Relaxed structures: HfZr2TiO8

Biaxial strain was applied to HfZr2TiO8 in the (010) plane. Positive strain is tensile. Indices refer to the conventional cell of the ordered crystal (Cm). The atoms and the rest of the lattice relaxed, so that the only stress is the imposed one.

HfZr2TiO8 (Cm), relaxed in r2SCAN (VASP):
{"group": "Cm", "cell": {"a": 11.116, "b": 3.956, "c": 7.886, "beta": 110.77}, "sites": [["Hf", "2a", 0.4921, 0.5, 0.9949], ["O", "2a", 0.0387, 0.5, 0.0208], ["O", "2a", 0.0637, 0.5, 0.5304], ["O", "2a", 0.1954, 0, 0.0985], ["O", "2a", 0.2168, 0, 0.6072], ["O", "2a", 0.2908, 0.5, 0.8883], ["O", "2a", 0.295, 0.5, 0.4056], ["O", "2a", 0.4486, 0.5, 0.7224], ["O", "2a", 0.4498, 0.5, 0.2272], ["Ti", "2a", 0.2547, 0.5, 0.6236], ["Zr", "2a", 0.0091, 0, 0.5058], ["Zr", "2a", 0.2453, 0.5, 0.1253]]}

HfZr2TiO8 (Cm), relaxed in PBEsol (GPAW):
{"group": "Cm", "cell": {"a": 11.071, "b": 3.948, "c": 7.867, "beta": 110.78}, "sites": [["Hf", "2a", 0.4927, 0.5, 0.995], ["O", "2a", 0.0409, 0.5, 0.0222], ["O", "2a", 0.0621, 0.5, 0.5296], ["O", "2a", 0.198, 0, 0.0996], ["O", "2a", 0.2156, 0, 0.6066], ["O", "2a", 0.2897, 0.5, 0.888], ["O", "2a", 0.2946, 0.5, 0.4052], ["O", "2a", 0.4481, 0.5, 0.7207], ["O", "2a", 0.4499, 0.5, 0.2286], ["Ti", "2a", 0.2534, 0.5, 0.6226], ["Zr", "2a", 0.0087, 0, 0.5057], ["Zr", "2a", 0.2464, 0.5, 0.1261]]}

HfZr2TiO8 (Cm), -0.75% biaxial strain in the (010) plane, relaxed in r2SCAN (VASP):
{"group": "Cm", "cell": {"a": 11.033, "b": 3.979, "c": 7.827, "beta": 110.76}, "sites": [["Hf", "2a", 0.4931, 0.5, 0.9954], ["O", "2a", 0.0376, 0.5, 0.0205], ["O", "2a", 0.063, 0.5, 0.5298], ["O", "2a", 0.1964, 0, 0.0989], ["O", "2a", 0.2176, 0, 0.6078], ["O", "2a", 0.2899, 0.5, 0.8877], ["O", "2a", 0.2941, 0.5, 0.4053], ["O", "2a", 0.4493, 0.5, 0.7226], ["O", "2a", 0.4502, 0.5, 0.2275], ["Ti", "2a", 0.2539, 0.5, 0.6233], ["Zr", "2a", 0.0105, 0, 0.5064], ["Zr", "2a", 0.2443, 0.5, 0.1249]]}

HfZr2TiO8 (Cm), -0.75% biaxial strain in the (010) plane, relaxed in PBEsol (GPAW):
{"group": "Cm", "cell": {"a": 10.988, "b": 3.971, "c": 7.808, "beta": 110.78}, "sites": [["Hf", "2a", 0.4938, 0.5, 0.9955], ["O", "2a", 0.0397, 0.5, 0.0218], ["O", "2a", 0.0613, 0.5, 0.529], ["O", "2a", 0.1991, 0, 0.1], ["O", "2a", 0.2164, 0, 0.6072], ["O", "2a", 0.2889, 0.5, 0.8875], ["O", "2a", 0.2937, 0.5, 0.4048], ["O", "2a", 0.4488, 0.5, 0.7208], ["O", "2a", 0.4503, 0.5, 0.2289], ["Ti", "2a", 0.2524, 0.5, 0.6224], ["Zr", "2a", 0.0101, 0, 0.5064], ["Zr", "2a", 0.2454, 0.5, 0.1257]]}

HfZr2TiO8 (Cm), +0.75% biaxial strain in the (010) plane, relaxed in r2SCAN (VASP):
{"group": "Cm", "cell": {"a": 11.199, "b": 3.934, "c": 7.945, "beta": 110.76}, "sites": [["Hf", "2a", 0.4912, 0.5, 0.9944], ["O", "2a", 0.0397, 0.5, 0.0209], ["O", "2a", 0.0643, 0.5, 0.531], ["O", "2a", 0.1945, 0, 0.0984], ["O", "2a", 0.2162, 0, 0.6067], ["O", "2a", 0.2916, 0.5, 0.889], ["O", "2a", 0.2959, 0.5, 0.406], ["O", "2a", 0.4478, 0.5, 0.7222], ["O", "2a", 0.4493, 0.5, 0.2268], ["Ti", "2a", 0.2556, 0.5, 0.6238], ["Zr", "2a", 0.0077, 0, 0.5051], ["Zr", "2a", 0.2463, 0.5, 0.1257]]}

HfZr2TiO8 (Cm), +0.75% biaxial strain in the (010) plane, relaxed in PBEsol (GPAW):
{"group": "Cm", "cell": {"a": 11.154, "b": 3.926, "c": 7.926, "beta": 110.78}, "sites": [["Hf", "2a", 0.4917, 0.5, 0.9944], ["O", "2a", 0.042, 0.5, 0.0223], ["O", "2a", 0.0628, 0.5, 0.5303], ["O", "2a", 0.197, 0, 0.0997], ["O", "2a", 0.2148, 0, 0.606], ["O", "2a", 0.2905, 0.5, 0.8887], ["O", "2a", 0.2955, 0.5, 0.4056], ["O", "2a", 0.4473, 0.5, 0.7206], ["O", "2a", 0.4494, 0.5, 0.2283], ["Ti", "2a", 0.2544, 0.5, 0.6228], ["Zr", "2a", 0.0072, 0, 0.505], ["Zr", "2a", 0.2473, 0.5, 0.1264]]}

HfZr2TiO8 (Cm), +1.5% biaxial strain in the (010) plane, relaxed in r2SCAN (VASP):
{"group": "Cm", "cell": {"a": 11.283, "b": 3.911, "c": 8.005, "beta": 110.76}, "sites": [["Hf", "2a", 0.4902, 0.5, 0.994], ["O", "2a", 0.0406, 0.5, 0.0209], ["O", "2a", 0.0648, 0.5, 0.5315], ["O", "2a", 0.1937, 0, 0.0985], ["O", "2a", 0.2157, 0, 0.6062], ["O", "2a", 0.2925, 0.5, 0.8897], ["O", "2a", 0.2969, 0.5, 0.4064], ["O", "2a", 0.447, 0.5, 0.722], ["O", "2a", 0.4487, 0.5, 0.2265], ["Ti", "2a", 0.2566, 0.5, 0.624], ["Zr", "2a", 0.0063, 0, 0.5044], ["Zr", "2a", 0.2472, 0.5, 0.126]]}

HfZr2TiO8 (Cm), +1.5% biaxial strain in the (010) plane, relaxed in PBEsol (GPAW):
{"group": "Cm", "cell": {"a": 11.237, "b": 3.903, "c": 7.985, "beta": 110.78}, "sites": [["Hf", "2a", 0.4906, 0.5, 0.994], ["O", "2a", 0.043, 0.5, 0.022], ["O", "2a", 0.0633, 0.5, 0.5309], ["O", "2a", 0.1961, 0, 0.1], ["O", "2a", 0.2143, 0, 0.6054], ["O", "2a", 0.2914, 0.5, 0.8895], ["O", "2a", 0.2965, 0.5, 0.406], ["O", "2a", 0.4465, 0.5, 0.7204], ["O", "2a", 0.4489, 0.5, 0.2279], ["Ti", "2a", 0.2554, 0.5, 0.6229], ["Zr", "2a", 0.0058, 0, 0.5043], ["Zr", "2a", 0.2482, 0.5, 0.1266]]}

HfZr2TiO8 (Cm), +1.5% biaxial strain in the (010) plane, other dimensions held, relaxed in r2SCAN (VASP):
{"group": "Cm", "cell": {"a": 11.283, "b": 3.956, "c": 8.005, "beta": 110.76}, "sites": [["Hf", "2a", 0.4911, 0.5, 0.9945], ["O", "2a", 0.0402, 0.5, 0.0208], ["O", "2a", 0.0646, 0.5, 0.5315], ["O", "2a", 0.1941, 0, 0.0986], ["O", "2a", 0.2151, 0, 0.606], ["O", "2a", 0.2928, 0.5, 0.8899], ["O", "2a", 0.2963, 0.5, 0.4064], ["O", "2a", 0.4473, 0.5, 0.722], ["O", "2a", 0.4487, 0.5, 0.2266], ["Ti", "2a", 0.2559, 0.5, 0.6233], ["Zr", "2a", 0.0076, 0, 0.5051], ["Zr", "2a", 0.2463, 0.5, 0.1254]]}

HfZr2TiO8 (Cm), +1.5% biaxial strain in the (010) plane, other dimensions held, relaxed in PBEsol (GPAW):
{"group": "Cm", "cell": {"a": 11.237, "b": 3.948, "c": 7.985, "beta": 110.78}, "sites": [["Hf", "2a", 0.4917, 0.5, 0.9946], ["O", "2a", 0.0425, 0.5, 0.0219], ["O", "2a", 0.0632, 0.5, 0.5309], ["O", "2a", 0.1966, 0, 0.1001], ["O", "2a", 0.2137, 0, 0.6052], ["O", "2a", 0.2917, 0.5, 0.8897], ["O", "2a", 0.2959, 0.5, 0.406], ["O", "2a", 0.4468, 0.5, 0.7204], ["O", "2a", 0.4489, 0.5, 0.2281], ["Ti", "2a", 0.2546, 0.5, 0.6221], ["Zr", "2a", 0.0071, 0, 0.505], ["Zr", "2a", 0.2474, 0.5, 0.1259]]}
